Relaxed structures: GeSiO4

Shear strain was applied to GeSiO4 between [001] and [010]. The strain is the decrease of the right angle between them, in hundredths of a radian. Indices refer to the conventional cell of the ordered crystal (P21). On the tetragonal axes of the simpler crystal in which Si and Ge aren't told apart, [001] is of the type <001> and [010] is of the type <100>. Only the atoms relaxed in the strained cells.

GeSiO4 (P21), +0.75% shear strain between [001] and [010], relaxed in PBE (VASP):
12
Lattice="0.0239 0.0001 5.0793 -0.0192 -5.1157 0 7.1442 0.0268 0.001" pbc="T T T"
O 3.873 -2.043 0.035
Si 4.43 -3.541 0.311
O 1.333 -1.256 0.553
O 4.823 -3.634 1.897
Ge 0.921 -1.546 2.235
O 0.589 -3.272 2.437
O 6.563 -0.689 2.64
Ge 6.23 -4.077 2.845
O 2.32 -1.084 3.185
O 5.82 -3.809 4.532
Si 2.72 -0.981 4.769
O 3.273 -4.601 5.042

GeSiO4 (P21), +1.5% shear strain between [001] and [010], relaxed in PBE (VASP):
12
Lattice="0.0239 0.0002 5.0793 -0.0383 -5.1157 0 7.1442 0.0537 0.001" pbc="T T T"
O 3.866 -2.03 0.031
Si 4.416 -3.529 0.311
O 1.331 -1.245 0.555
O 4.806 -3.615 1.898
Ge 0.916 -1.546 2.235
O 0.576 -3.271 2.437
O 6.56 -0.662 2.637
Ge 6.216 -4.05 2.845
O 2.312 -1.073 3.186
O 5.808 -3.795 4.534
Si 2.715 -0.966 4.769
O 3.256 -4.588 5.041

GeSiO4 (P21), +2.25% shear strain between [001] and [010], relaxed in PBE (VASP):
12
Lattice="0.0239 0.0003 5.0793 -0.0575 -5.1157 0 7.1442 0.0805 0.001" pbc="T T T"
O 3.86 -2.017 0.027
Si 4.402 -3.517 0.311
O 1.329 -1.236 0.557
O 4.789 -3.596 1.9
Ge 0.912 -1.546 2.235
O 0.564 -3.27 2.437
O 6.556 -0.636 2.634
Ge 6.202 -4.023 2.845
O 2.304 -1.061 3.187
O 5.796 -3.781 4.537
Si 2.711 -0.951 4.769
O 3.24 -4.575 5.041
